Relaxed structures: Sc6In2CN

Shear strain was applied to Sc6In2CN between [110] and [001]. The strain is the decrease of the right angle between them, in hundredths of a radian. Only the atoms relaxed in the strained cells.

Sc6In2CN (P4/mmm), +0.75% shear strain between [110] and [001], relaxed in r2SCAN (VASP):
{"group": "C2/m", "cell": {"a": 6.374, "b": 6.374, "c": 9.013, "beta": 90.43}, "sites": [["C", "2b", 0, 0.5, 0], ["In", "4i", 0.0001, 0, 0.748], ["N", "2d", 0, 0.5, 0.5], ["Sc", "4e", 0.25, 0.25, 0], ["Sc", "4f", 0.25, 0.25, 0.5], ["Sc", "4i", 0, 0.5, 0.2513]]}

Sc6In2CN (P4/mmm), +0.75% shear strain between [110] and [001], relaxed in PBEsol (VASP):
{"group": "C2/m", "cell": {"a": 6.311, "b": 6.311, "c": 8.924, "beta": 90.43}, "sites": [["C", "2b", 0, 0.5, 0], ["In", "4i", 0.0001, 0, 0.7483], ["N", "2d", 0, 0.5, 0.5], ["Sc", "4e", 0.25, 0.25, 0], ["Sc", "4f", 0.25, 0.25, 0.5], ["Sc", "4i", 0, 0.5, 0.2516]]}

Sc6In2CN (P4/mmm), +1.5% shear strain between [110] and [001], relaxed in r2SCAN (VASP):
{"group": "C2/m", "cell": {"a": 6.374, "b": 6.374, "c": 9.013, "beta": 90.86}, "sites": [["C", "2b", 0, 0.5, 0], ["In", "4i", 0.0002, 0, 0.748], ["N", "2d", 0, 0.5, 0.5], ["Sc", "4e", 0.25, 0.25, 0], ["Sc", "4f", 0.25, 0.25, 0.5], ["Sc", "4i", 0, 0.5, 0.2513]]}

Sc6In2CN (P4/mmm), +1.5% shear strain between [110] and [001], relaxed in PBEsol (VASP):
{"group": "C2/m", "cell": {"a": 6.311, "b": 6.311, "c": 8.925, "beta": 90.86}, "sites": [["C", "2b", 0, 0.5, 0], ["In", "4i", 0.0001, 0, 0.7483], ["N", "2d", 0, 0.5, 0.5], ["Sc", "4e", 0.25, 0.25, 0], ["Sc", "4f", 0.25, 0.25, 0.5], ["Sc", "4i", 0, 0.5, 0.2516]]}

Sc6In2CN (P4/mmm), +2.25% shear strain between [110] and [001], relaxed in r2SCAN (VASP):
{"group": "C2/m", "cell": {"a": 6.374, "b": 6.374, "c": 9.014, "beta": 91.29}, "sites": [["C", "2d", 0, 0.5, 0.5], ["In", "4i", 0.0002, 0, 0.248], ["N", "2b", 0, 0.5, 0], ["Sc", "4e", 0.25, 0.25, 0], ["Sc", "4f", 0.25, 0.25, 0.5], ["Sc", "4i", 0, 0.5, 0.7513]]}

Sc6In2CN (P4/mmm), +2.25% shear strain between [110] and [001], relaxed in PBEsol (VASP):
{"group": "C2/m", "cell": {"a": 6.312, "b": 6.311, "c": 8.925, "beta": 91.29}, "sites": [["C", "2d", 0, 0.5, 0.5], ["In", "4i", 0.0002, 0, 0.2483], ["N", "2b", 0, 0.5, 0], ["Sc", "4e", 0.25, 0.25, 0], ["Sc", "4f", 0.25, 0.25, 0.5], ["Sc", "4i", 0, 0.5, 0.7516]]}
